Computed properties of Sr2VO3 (C2/m)

This crystal was modelled from Ca2VO3 (P-3m1) by replacing Ca by Sr.

Structure relaxed by PBEsol in our DFT code. Also run on that structure: the hybrid HSE06 (VASP) and rMS-RPBEl (VASP). Relaxed separately: the machine-learned potential PET-OMat-S.

Computing times, on virtual CPUs of a shared AMD EPYC server
Method | k-points | One run
PBEsol (our DFT code) | 8×5×3 | 46 s on 1 CPU
rMS-RPBEl (VASP) | 8×5×3 | not given
r2SCAN (Quantum ESPRESSO) | 8×5×3 | not given
HISS (our DFT code) | 5×3×2 | 56 s on 2 CPUs
HSE06 (VASP) | 4×3×2 | not given
PET-OMat-S | n/a | under 1 s on 1 CPU
PBEsol+DMFT (w2dynamics) | 12×12×4 | not given
One run is the wall time to compute the 12-atom cell from scratch, at fixed geometry with those k-points, plus any analysis of its bands, orbitals and charges, which differs between methods. Semilocal runs correct the energies, forces and stresses of HISS (our DFT code) for a coarse k-mesh, and a single run's time leaves them out. DMFT's k-points and times are for primitive cells, which can have fewer atoms, and one run covers its bands and all the iterations of its loop.

The relaxed crystal lies within 0.1 Å of the higher symmetry P-3m1. In a test of crystals so near a higher symmetry, about one in twenty had stopped over 1 meV per atom short of its minimum. rMS-RPBEl is a regularised meta-GGA “made simple”, meant for molecules on metals. rMS-RPBEl typically makes a semiconductor's gap 0.8 eV too narrow. Bulk Sr2VO3 was computed with one antiparallel order, which can lower its symmetry. At its relaxed geometry under PBEsol, the parallel order ends about 150 meV per magnetic atom higher, and no other order was tried.

Band gap (eV): PBEsol gives 0.72, HSE06 gives 2.38, rMS-RPBEl gives 1.23
Formation energy (eV/atom): PBEsol gives −2.347
Volume per atom (Å³): PBEsol gives 13.64, PET-OMat-S gives 14.85
Bulk modulus (GPa): PBEsol gives 122, PET-OMat-S gives 101
Harmonic-mean electron mass (m_e): PBEsol gives 0.943
Shear modulus (GPa): PBEsol gives 75, PET-OMat-S gives 62

In PBEsol the gap is indirect; the valence edge is mainly V d; the conduction edge is mainly V d and Sr d. The hybrid HISS in our DFT code disagrees on the band gap, giving 3.59 eV. Dynamical mean-field theory (PBEsol+DMFT in w2dynamics; U = 5.8 eV and J = 0.64 eV on V d; a static U of 8 eV on O p) describes the paramagnet at 600 K. Such results depend on U and J, and a gap is typically 0.6 eV off. The paramagnet is an insulator, whose states are 89% V d just below the gap and 53% just above. It has a gap of about 2.8 eV and unscreened d moments of up to 2.9 μB.

At 0 K, PBEsol finds no imaginary vibration at the zone centre.

The crystal is monoclinic (C2/m). Its 12-atom cell in extended XYZ format, in Å:
12
Lattice="3.4145 0 0 0 5.85 -0.0121 0 -0.0166 8.1927" pbc="T T T"
O 0 -0.008 4.096
O 0 1.943 7.182
O 1.707 0.965 1.005
O 1.707 2.917 4.09
O 1.707 4.868 7.176
O 0 3.89 0.999
Sr 0 1.947 2.558
Sr 1.707 0.961 5.629
Sr 1.707 4.872 2.552
Sr 0 3.886 5.622
V 0 0 0
V 1.707 2.925 -0.006

Sr has 6 O at 2.49 to 2.51 Å; V has 6 O at 2.20 to 2.21 Å.